Relaxed structures: Ba3Zr2O7

In Ba3Zr2O7, every Zr atom was replaced by Mo, Sn or Pb. Each began in the structure of Ba3Zr2O7, and the atoms and the lattice relaxed within its symmetry.

Ba3Mo2O7 (I4/mmm), held on the lattice of Ba3Zr2O7, relaxed in PBEsol (Quantum ESPRESSO):
{"group": "I4/mmm", "cell": {"a": 4.183, "c": 21.724}, "sites": [["Ba", "2a", 0, 0, 0], ["Ba", "4e", 0, 0, 0.1797], ["Mo", "4e", 0, 0, 0.4082], ["O", "2b", 0, 0, 0.5], ["O", "4e", 0, 0, 0.3153], ["O", "8g", 0, 0.5, 0.0924]]}
